Crystal record: Ba2CaNbSe6 (C2/m)

Ba2CaNbSe6 was modelled from Ba2CaNbO6 (C2/m) by replacing O by Se.

How was it computed?
The geometry is from r2SCAN (our DFT code, 500 eV cutoff) under symmetry constraints. Single-point runs followed with the hybrid HSE06 (our DFT code). Values from PBEsol (our DFT code) follow a separate relaxation.

Computing times, on virtual CPUs of a shared AMD EPYC server
Method | k-points | One run
r2SCAN (our DFT code) | 6×6×6 | 2.4 min on 2 CPUs
r2SCAN (GPAW) | 6×6×6 | not given
PBEsol (our DFT code) | 6×6×6 | 1.8 min on 1 CPU
r2SCAN-L (VASP) | 6×6×6 | not given
r2SCAN (our DFT code, second run) | 6×6×6 | 74 s on 2 CPUs
HSE06 (our DFT code) | 6×6×6 | 3 min on 12 CPUs
HSE12s (our DFT code) | 6×6×6 | 1.7 min on 12 CPUs
One run is the wall time to compute the 10-atom cell from scratch, at fixed geometry with those k-points, plus any analysis of its bands, orbitals and charges, which differs between methods.

A machine-learned potential finds that this structure, once disturbed, distorts and gains at least 41 meV per atom. HSE06 tends to make a metal's bands too wide and its moments too large, so a GGA is often nearer to measurement. The density of states is a broadened average over interpolated bands, and can be 20% or more from the value at the Fermi level itself.

Where are the atoms?
data_Ba2CaNbSe6
_symmetry_space_group_name_H-M 'C2/m'
_symmetry_Int_Tables_number 12
_cell_length_a 12.976
_cell_length_b 6.891
_cell_length_c 8.009
_cell_angle_alpha 90
_cell_angle_beta 125.38
_cell_angle_gamma 90
loop_
_atom_site_label
_atom_site_fract_x
_atom_site_fract_y
_atom_site_fract_z
Se1 0.2657 0 0.1806
Se2 0.0511 0.2497 0.3217
Ca1 0 0 0
Nb1 0 0.5 0.5
Ba1 0.2402 0 0.7499

What is known of its stability?
At 0 K, PBEsol finds it unstable, with imaginary vibration at the zone centre (down to 77i cm⁻¹).

What does the calculation predict?
Property | Method and value
Formation energy (eV/atom) | r2SCAN gives −1.605, PBEsol gives −1.377
Volume per atom (Å³) | r2SCAN gives 29.20, PBEsol gives 27.86
Bulk modulus (GPa) | PBEsol gives 47
Density of states at E_F (states/eV per atom) | r2SCAN gives 0.40, HSE06 gives 0.27, PBEsol gives 0.28
Shear modulus (GPa) | PBEsol gives 18
Debye temperature from elasticity (K) | PBEsol gives 204

It has no band gap in r2SCAN, and the states at the Fermi level are mainly Se p. It has none in HSE06 or HSE12s either.